Relaxed structures: WMoSe2S2

One point defect at a time was put into WMoSe2S2: W-on-Se antisite; Se-on-W antisite; S-on-W antisite. The perfect cell has 24 atoms. Its lattice was held, and the atoms relaxed.

WMoSe2S2 (P-6m2), relaxed in rev-vdW-DF2 (VASP):
{"group": "P-6m2", "cell": {"a": 3.231, "c": 12.736}, "sites": [["Mo", "1d", "1/3", "2/3", 0.5], ["S", "2h", "1/3", "2/3", 0.1222], ["Se", "2i", "2/3", "1/3", 0.3663], ["W", "1e", "2/3", "1/3", 0]]}

A neutral W-on-Se antisite in WMoSe2S2 (P-6m2), 24-atom cell, spin-polarized, relaxed in rev-vdW-DF2 (VASP):
{"group": "P3m1", "cell": {"a": 6.463, "c": 12.736}, "sites": [["Mo", "1b", "1/3", "2/3", 0.4975], ["Mo", "3d", 0.3269, 0.1634, 0.4975], ["S", "1b", "1/3", "2/3", 0.1261], ["S", "1b", "1/3", "2/3", 0.8812], ["S", "3d", 0.3298, 0.1649, 0.1259], ["S", "3d", 0.3348, 0.1674, 0.8808], ["Se", "1a", 0, 0, 0.6336], ["Se", "3d", 0.0016, 0.5008, 0.6322], ["Se", "3d", 0.0042, 0.5021, 0.3615], ["W", "1a", 0, 0, 0.0018], ["W", "1a", 0, 0, 0.3539], ["W", "3d", 0.0005, 0.5003, 0.0039]]}

A neutral Se-on-W antisite in WMoSe2S2 (P-6m2), 24-atom cell, relaxed in rev-vdW-DF2 (VASP):
{"group": "Amm2", "cell": {"a": 12.736, "b": 6.463, "c": 11.194}, "sites": [["Mo", "2b", 0.5, 0, 0.167], ["Mo", "2b", 0.5, 0, 0.6671], ["Mo", "4e", 0.5, 0.2498, 0.9173], ["S", "4c", 0.121, 0, 0.1659], ["S", "4c", 0.1215, 0, 0.6645], ["S", "8f", 0.1266, 0.2316, 0.4186], ["Se", "2a", 0, 0, 0.8898], ["Se", "4c", 0.3663, 0, 0.8338], ["Se", "4c", 0.3664, 0, 0.334], ["Se", "8f", 0.3661, 0.25, 0.5839], ["W", "2a", 0, 0, 0.3322], ["W", "4d", 0, 0.2388, 0.5833]]}

A neutral S-on-W antisite in WMoSe2S2 (P-6m2), 24-atom cell, relaxed in rev-vdW-DF2 (VASP):
{"group": "Amm2", "cell": {"a": 12.736, "b": 6.463, "c": 11.194}, "sites": [["Mo", "2b", 0.5, 0, 0.1637], ["Mo", "2b", 0.5, 0, 0.6636], ["Mo", "4e", 0.5, 0.2498, 0.9139], ["S", "2a", 0, 0, 0.9007], ["S", "4c", 0.1212, 0, 0.1639], ["S", "4c", 0.1215, 0, 0.6617], ["S", "8f", 0.1233, 0.239, 0.4141], ["Se", "4c", 0.3663, 0, 0.3307], ["Se", "4c", 0.3663, 0, 0.8304], ["Se", "8f", 0.3661, 0.25, 0.0805], ["W", "2a", 0, 0, 0.3305], ["W", "4d", 0, 0.2389, 0.581]]}
